LuScZr2O7 (Imma)

This crystal was built from La2Zr2O7 (Fd-3m) by replacing 50% of the La by Lu in an ordered pattern, then replacing La by Sc.

The DFT code relaxed the cell in PBEsol, with the DFT code's soft PAW datasets, plane waves to 420 eV, Gaussian smearing of 0.02 eV. That geometry also served for the hybrid r2SCAN0. A copy was also relaxed with the machine-learned potential MACE-MPA-0.

Computing times, on virtual CPUs of a shared Intel Xeon (Granite Rapids) server
Method | k-points | One run
PBEsol | 3×3×3 | 98 s on 1 CPU
r2SCAN | 3×3×3 | 80 s on 1 CPU
r2SCAN0 | 2×2×2 | 5.4 min on 2 CPUs
MACE-MPA-0 | n/a | under 1 s on 1 CPU
One run is the wall time to compute the 22-atom cell from scratch, at fixed geometry with those k-points, plus any analysis of its bands, orbitals and charges, which differs between methods.

A machine-learned potential finds that this structure, once disturbed, distorts and gains at least 94 meV per atom.

{"space_group": "Imma (No. 74)", "abc_angstrom": [7.227, 7.269, 10.255], "angles": [90, 90, 90], "sites": [["O", "4e", 0, 0.25, 0.635], ["O", "4e", 0, 0.25, 0.3483], ["O", "4e", 0, 0.75, 0.0937], ["O", "16j", 0.2206, 0.0275, 0.1264], ["Zr", "4a", 0, 0, 0], ["Zr", "4c", 0.25, 0.25, 0.25], ["Lu", "4b", 0, 0, 0.5], ["Sc", "4d", 0.25, 0.25, 0.75]]}

Band gap (eV): PBEsol gives 1.96, r2SCAN0 gives 4.60
Formation energy (eV/atom): PBEsol gives −3.395, MACE-MPA-0 gives −3.462
Volume per atom (Å³): PBEsol gives 12.24, MACE-MPA-0 gives 12.74
Bulk modulus (GPa): MACE-MPA-0 gives 164
Highest TO phonon at Γ (cm⁻¹): PBEsol gives 788, MACE-MPA-0 gives 769

In PBEsol the gap is nearly direct; the valence edge is mainly O p; the conduction edge is mainly Zr d and O p.

At 0 K, PBEsol finds it unstable, with imaginary vibration at the zone centre (down to 166i cm⁻¹).